Relaxed structures: PtMoSe2Te2

In PtMoSe2Te2, every Mo atom was replaced by W or Re. Each began in the structure of PtMoSe2Te2, and the atoms and the lattice relaxed within its symmetry.

PtMoSe2Te2 (Pm), unstable to distortion according to a learned potential, relaxed in rev-vdW-DF2 (VASP):
{"group": "Pm", "cell": {"a": 5.7, "b": 3.633, "c": 6.838, "beta": 93.32}, "sites": [["Mo", "1a", 0.967, 0, 0.0014], ["Pt", "1b", 0.0003, 0.5, 0.4974], ["Se", "1a", 0.7661, 0, 0.6667], ["Se", "1b", 0.733, 0.5, 0.1653], ["Te", "1a", 0.2674, 0, 0.3311], ["Te", "1b", 0.2661, 0.5, 0.8381]]}

PtMoSe2Te2 (Pm), unstable to distortion according to a learned potential, relaxed in vdW-DF-cx (SIESTA):
{"group": "Pm", "cell": {"a": 5.804, "b": 3.622, "c": 6.767, "beta": 93.35}, "sites": [["Mo", "1a", 0.9688, 0, 0.0044], ["Pt", "1b", 0.9981, 0.5, 0.4945], ["Se", "1a", 0.7646, 0, 0.6675], ["Se", "1b", 0.73, 0.5, 0.1633], ["Te", "1a", 0.2721, 0, 0.3325], ["Te", "1b", 0.2664, 0.5, 0.8379]]}

PtWSe2Te2 (Pm), unstable to distortion according to a learned potential, relaxed in rev-vdW-DF2 (VASP):
{"group": "Pm", "cell": {"a": 6.146, "b": 3.579, "c": 6.542, "beta": 94.49}, "sites": [["Pt", "1b", 0.0242, 0.5, 0.4229], ["Se", "1a", 0.7358, 0, 0.3484], ["Se", "1b", 0.7483, 0.5, 0.8612], ["Te", "1a", 0.2162, 0, 0.6761], ["Te", "1b", 0.3073, 0.5, 0.1343], ["W", "1a", 0.9682, 0, 0.057]]}

PtWSe2Te2 (Pm), unstable to distortion according to a learned potential, relaxed in vdW-DF-cx (SIESTA):
{"group": "Pm", "cell": {"a": 6.139, "b": 3.581, "c": 6.47, "beta": 92.49}, "sites": [["Pt", "1b", 0.0136, 0.5, 0.4261], ["Se", "1a", 0.7243, 0, 0.3524], ["Se", "1b", 0.7562, 0.5, 0.8586], ["Te", "1a", 0.2222, 0, 0.6715], ["Te", "1b", 0.3115, 0.5, 0.1322], ["W", "1a", 0.9722, 0, 0.0592]]}

PtReSe2Te2 (Pm), unstable to distortion according to a learned potential, relaxed in rev-vdW-DF2 (VASP):
{"group": "Pm", "cell": {"a": 5.602, "b": 3.577, "c": 6.911, "beta": 93.46}, "sites": [["Pt", "1b", 0.996, 0.5, 0.5043], ["Re", "1a", 0.9732, 0, 0.9928], ["Se", "1a", 0.7516, 0, 0.6722], ["Se", "1b", 0.7473, 0.5, 0.1658], ["Te", "1a", 0.2596, 0, 0.3259], ["Te", "1b", 0.2723, 0.5, 0.8392]]}

PtReSe2Te2 (Pm), unstable to distortion according to a learned potential, relaxed in vdW-DF-cx (SIESTA):
{"group": "Pm", "cell": {"a": 5.672, "b": 3.56, "c": 6.876, "beta": 93.57}, "sites": [["Pt", "1b", 0.9935, 0.5, 0.5039], ["Re", "1a", 0.9745, 0, 0.9929], ["Se", "1a", 0.7482, 0, 0.6724], ["Se", "1b", 0.7453, 0.5, 0.1656], ["Te", "1a", 0.2634, 0, 0.3265], ["Te", "1b", 0.2751, 0.5, 0.8386]]}
